Computed properties of AgNiF4 (Cmmm)

AgNiF4 was derived from CuNiF4 (P2/m; itself made from NiF2 by substitution) by replacing Cu by Ag.

PBE: plane-wave DFT (Quantum ESPRESSO), gave the structure
PBE+U: plane-wave DFT (GPAW; U = 5.0 eV on Cu 3d, U = 6.2 eV on Ni 3d), at the PBE geometry
SevenNet-0: machine-learned potential, relaxed for itself

Computing times, on virtual CPUs of a shared server
Method | k-points | One run
PBE (Quantum ESPRESSO) | 8×12×8 | 3.7 min on 8 CPUs
r2SCAN (VASP) | 8×12×8 | not given
SevenNet-0 | n/a | under 1 s on 1 CPU
One run is the wall time to compute the 6-atom cell from scratch, at fixed geometry with those k-points, plus any analysis of its bands, orbitals and charges, which differs between methods.

A machine-learned potential finds that this structure, once disturbed, distorts and gains at least 13 meV per atom. The density of states is a broadened average over interpolated bands, and can be 20% or more from the value at the Fermi level itself. The orbitals' densities at the program's own Fermi level add up to more than the PBE density of states. Two such values in three are over 10% too low, and some by half. PBE often misses the gap of magnetic compounds like this one. The spins were started parallel, and another order may lie lower.

The crystal is orthorhombic (Cmmm). Its primitive cell in extended XYZ format, in Å:
6
Lattice="-3.6059 0 3.639 0 3.0987 0 -3.6059 0 -3.639" pbc="T T T"
F -1.853 0 0
F -3.606 1.549 -2.373
F -5.359 0 0
F -3.606 1.549 2.373
Ni 0 0 0
Ag -3.606 1.549 0

Property | Method and value
Formation energy (eV/atom) | PBE gives −1.427
Spin moment per atom (μB) | PBE gives 0.18, PBE+U gives 0.17
Volume per atom (Å³) | PBE gives 13.55, SevenNet-0 gives 13.56
Bulk modulus (GPa) | SevenNet-0 gives 69
Density of states at E_F (states/eV per atom) | PBE gives 0.36, PBE+U gives 0.43
Highest phonon at Γ (cm⁻¹) | SevenNet-0 gives 379

It has no band gap in PBE, and the states at the Fermi level are mainly Ni d, F p and Ag d. Local-orbital LDA in the program SIESTA disagrees on the highest TO phonon at Γ, giving 578 cm⁻¹.

At 0 K, local-orbital LDA in the program SIESTA finds it unstable, with imaginary vibration at the zone centre (down to 45i cm⁻¹).